Relaxed structures: PtGeS2Se

One point defect at a time was put into PtGeS2Se: S vacancy (2-fold site); S-on-Ge antisite; Ge-on-Se antisite. The perfect cell has 30 atoms. Its lattice was held, and the atoms relaxed.

PtGeS2Se (C2/m), relaxed in r2SCAN+rVV10:
{"group": "C2/m", "cell": {"a": 14.469, "b": 3.525, "c": 9.415, "beta": 109.73}, "sites": [["Ge", "4i", 0.0801, 0.5, 0.8087], ["Pt", "4i", 0.1224, 0, 0.4895], ["S", "4i", 0.1271, 0, 0.9644], ["S", "4i", 0.1725, 0.5, 0.6594], ["Se", "4i", 0.0947, 0.5, 0.3015]]}

A neutral S vacancy (2-fold site) in PtGeS2Se (C2/m), 30-atom cell, relaxed in r2SCAN+rVV10:
29
Lattice="7.2321 -5.2877 -0.1775 7.2321 5.2877 -0.1775 -2.96 0 8.9381" pbc="T T T"
S 12.497 -0.018 0.004
S 5.338 -1.763 0.169
S 5.265 1.78 0.182
Ge 5.491 -3.533 1.553
Ge 5.491 0.008 1.553
Ge 5.522 3.525 1.569
Se 7.695 -3.546 2.468
Se 7.695 0.021 2.468
Se 7.722 3.525 2.506
S 10.948 1.749 2.742
S 10.976 -1.763 2.766
S 3.716 0.014 2.919
Pt 7.573 -1.763 4.121
Pt 7.539 1.761 4.178
Pt 11.216 0.001 4.265
Pt 3.9 -1.763 4.411
Pt 0.307 0.001 4.356
Pt 3.984 1.762 4.442
S 7.791 -0.031 5.641
S 0.559 1.793 5.819
S 0.538 -1.763 5.853
Se 3.776 -3.509 6.089
Se 3.776 -0.016 6.089
Se 3.816 3.525 6.112
Ge 6.002 -3.298 7.015
Ge 6.002 -0.227 7.015
Ge 6.006 3.525 7.065
S 6.217 1.654 8.355
S -1.015 0.109 8.533

A neutral S vacancy (2-fold site) in PtGeS2Se (C2/m), 30-atom cell, relaxed in rVV10:
29
Lattice="7.3407 -5.39 -0.1453 7.3407 5.39 -0.1453 -2.9654 0 8.9092" pbc="T T T"
S 12.669 -0.016 -0.033
S 5.426 -1.797 0.099
S 5.328 1.813 0.112
Ge 5.569 -3.601 1.514
Ge 5.569 0.007 1.514
Ge 5.598 3.593 1.526
Se 7.83 -3.609 2.458
Se 7.83 0.015 2.458
Se 7.858 3.593 2.488
S 11.123 -1.797 2.789
S 11.101 1.786 2.774
S 3.761 0.01 2.919
Pt 7.71 -1.797 4.146
Pt 7.685 1.796 4.192
Pt 0.344 0 4.338
Pt 11.393 0 4.315
Pt 3.976 -1.797 4.438
Pt 4.052 1.796 4.46
S 7.963 -0.024 5.681
S 0.623 1.82 5.826
S 0.598 -1.797 5.858
Se 3.855 -3.583 6.138
Se 3.855 -0.011 6.138
Se 3.89 3.593 6.158
Ge 6.145 -3.388 7.119
Ge 6.145 -0.205 7.119
Ge 6.138 3.593 7.141
S 6.349 1.712 8.475
S -0.992 0.085 8.621

A neutral S-on-Ge antisite in PtGeS2Se (C2/m), 30-atom cell, relaxed in r2SCAN+rVV10:
30
Lattice="7.2321 -5.2877 -0.1775 7.2321 5.2877 -0.1775 -2.96 0 8.9381" pbc="T T T"
S 5.297 -1.955 0.181
S 12.527 -0.158 0.202
Ge 5.486 -0.019 1.335
S 5.451 3.539 1.648
Ge 5.514 -3.552 1.667
Se 7.635 0.052 2.485
Se 7.726 -3.501 2.55
Se 7.667 3.618 2.607
S 10.979 -1.673 2.798
S 10.92 1.752 2.764
S 3.771 0.018 2.852
Pt 7.527 -1.705 4.178
Pt 7.488 1.824 4.186
Pt 11.165 0.029 4.299
Pt 3.963 -1.734 4.384
Pt 0.354 0.053 4.425
Pt 3.986 1.8 4.374
S 7.784 -3.44 5.713
S 7.738 0.052 5.678
S 0.536 -1.731 5.914
Se 3.776 0.025 6.024
Se 3.809 -3.464 6.114
Se 3.79 3.515 6.113
Ge 5.947 0.042 7.045
Ge 6.001 -3.484 7.072
Ge 5.971 3.552 7.08
S 6.177 -1.707 8.435
S 6.2 1.78 8.438
S -1.127 0.031 8.627
S 2.32 1.343 8.663

A neutral S-on-Ge antisite in PtGeS2Se (C2/m), 30-atom cell, relaxed in rVV10:
30
Lattice="7.3407 -5.39 -0.1453 7.3407 5.39 -0.1453 -2.9654 0 8.9092" pbc="T T T"
S 5.377 -1.953 0.123
S 12.689 -0.134 0.13
Ge 5.585 -0.018 1.351
S 5.532 3.622 1.538
Ge 5.605 -3.61 1.617
Se 7.873 -3.574 2.536
Se 7.801 0.052 2.48
Se 7.871 3.676 2.6
S 11.103 -1.725 2.811
S 11.085 1.782 2.782
S 3.814 0.014 2.857
Pt 7.675 -1.743 4.194
Pt 7.65 1.856 4.208
Pt 11.344 0.017 4.331
Pt 4.021 -1.777 4.405
Pt 0.396 0.046 4.408
Pt 4.044 1.83 4.394
S 7.905 0.045 5.723
S 0.591 -1.766 5.924
S 0.59 1.878 5.896
Se 3.846 0.02 6.076
Se 3.866 -3.553 6.151
Se 3.856 3.585 6.152
Ge 6.11 -3.553 7.144
Ge 6.078 0.035 7.123
Ge 6.093 3.618 7.149
S 6.304 -1.748 8.544
S 6.331 1.815 8.54
S 2.38 1.428 8.647
S -1.1 0.028 8.695

A neutral Ge-on-Se antisite in PtGeS2Se (C2/m), 30-atom cell, relaxed in r2SCAN+rVV10:
30
Lattice="7.2321 -5.2877 -0.1775 7.2321 5.2877 -0.1775 -2.96 0 8.9381" pbc="T T T"
S 12.54 -0.013 -0.015
S 5.401 -1.763 0.112
S 5.308 1.775 0.163
Ge 5.436 -3.509 1.528
Ge 5.436 -0.016 1.528
Ge 5.444 3.525 1.563
Se 7.604 -3.537 2.551
Se 7.604 0.012 2.551
S 10.834 1.864 2.61
Se 7.616 3.525 2.561
S 10.864 -1.763 2.7
S 3.602 -0.102 2.788
Pt 7.514 -1.763 4.211
Pt 11.129 0.052 4.176
Pt 7.509 1.765 4.236
Pt 3.953 -1.763 4.381
Pt 0.277 -0.003 4.413
Pt 3.897 1.711 4.354
S 7.805 -0.009 5.713
Ge 4.293 3.525 5.71
S 0.608 -1.763 5.904
S 0.573 1.771 5.89
Se 3.827 -3.52 6.059
Se 3.827 -0.006 6.059
Ge 6.012 -3.531 7.058
Ge 6.012 0.006 7.058
Ge 6.128 3.525 7.237
S 6.186 -1.763 8.428
S 6.277 1.701 8.522
S -0.955 0.062 8.699

A neutral Ge-on-Se antisite in PtGeS2Se (C2/m), 30-atom cell, relaxed in rVV10:
30
Lattice="7.3407 -5.39 -0.1453 7.3407 5.39 -0.1453 -2.9654 0 8.9092" pbc="T T T"
S 12.732 -0.019 -0.053
S 5.49 -1.797 0.04
S 5.391 1.816 0.092
Ge 5.564 -3.579 1.481
Ge 5.564 -0.014 1.481
Ge 5.548 3.593 1.529
Se 7.788 -3.606 2.531
Se 7.788 0.012 2.531
Se 7.783 3.593 2.542
S 11.043 1.896 2.644
S 11.037 -1.797 2.739
S 3.702 -0.099 2.789
Pt 7.664 -1.797 4.218
Pt 11.285 0.054 4.248
Pt 7.657 1.799 4.244
Pt 4.031 -1.797 4.404
Pt 0.317 -0.002 4.389
Pt 3.945 1.743 4.393
S 7.944 -0.009 5.746
Ge 4.268 3.593 5.803
S 0.623 -1.797 5.904
S 0.603 1.805 5.891
Se 3.864 -3.58 6.114
Se 3.864 -0.014 6.114
Ge 6.116 -3.6 7.131
Ge 6.116 0.007 7.131
Ge 6.208 3.593 7.302
S 6.324 -1.797 8.525
S 6.41 1.736 8.616
S -0.931 0.06 8.761
